Tetragonal BaAl2TiO6 from first principles

This crystal was modelled from BaAl2ZrO6 (P4/mmm; itself made from LaAlO3 by substitution) by replacing Zr by Ti.

VASP relaxed the cell in PBE, with PBE PAW potentials (O, Al, Ti_sv, Ba_sv), a 520 eV cutoff, Gaussian smearing of 0.1 eV. That geometry also served for the hybrid HSE06 (VASP) and r2SCAN (VASP). A copy was also relaxed with the machine-learned potential MACE-MPA-0.

Computing times, on virtual CPUs of a shared server
Method | k-points | One run
PBE (VASP) | 8×8×4 | 4.7 min on 1 CPU
r2SCAN (VASP) | 8×8×4 | 8 min on 2 CPUs
HSE06 (VASP) | 4×4×2 | 14 min on 4 CPUs
MACE-MPA-0 | n/a | under 1 s on 1 CPU
One run is the wall time to compute the 10-atom cell from scratch, at fixed geometry with those k-points, plus any analysis of its bands, orbitals and charges, which differs between methods.

A machine-learned potential finds that this structure, once disturbed, distorts and gains at least 315 meV per atom. In PBE, the valence edge lies off the points of symmetry and was only roughly located, which at times puts the hole mass 10% or more off.

The crystal is tetragonal (P4/mmm). Its primitive cell in extended XYZ format, in Å:
10
Lattice="3.7686 0 0 0 3.7686 0 0 0 7.4783" pbc="T T T"
O 1.884 0 5.912
O 0 1.884 5.912
O 0 0 0
O 1.884 0 1.566
O 0 1.884 1.566
O 0 0 3.739
Al 0 0 5.689
Al 0 0 1.789
Ti 1.884 1.884 0
Ba 1.884 1.884 3.739

Al has 6 O at 1.79 to 1.95 Å.

Property | Method and value
Band gap (eV) | PBE gives 0.39, HSE06 gives 1.26, r2SCAN gives 0.55
Formation energy (eV/atom) | PBE gives −2.534, MACE-MPA-0 gives −2.661
Volume per atom (Å³) | PBE gives 10.62, MACE-MPA-0 gives 10.65
Bulk modulus (GPa) | MACE-MPA-0 gives 171
Harmonic-mean electron mass (m_e) | PBE gives 0.971, r2SCAN gives 1.038
Harmonic-mean hole mass (m_e) | PBE gives 1.74, r2SCAN gives 1.82

In PBE the gap is indirect; the valence edge is mainly O p; the conduction edge is mainly Ti d.

At 0 K, MACE-MPA-0 finds it unstable, with imaginary vibration at the zone centre (down to 313i cm⁻¹).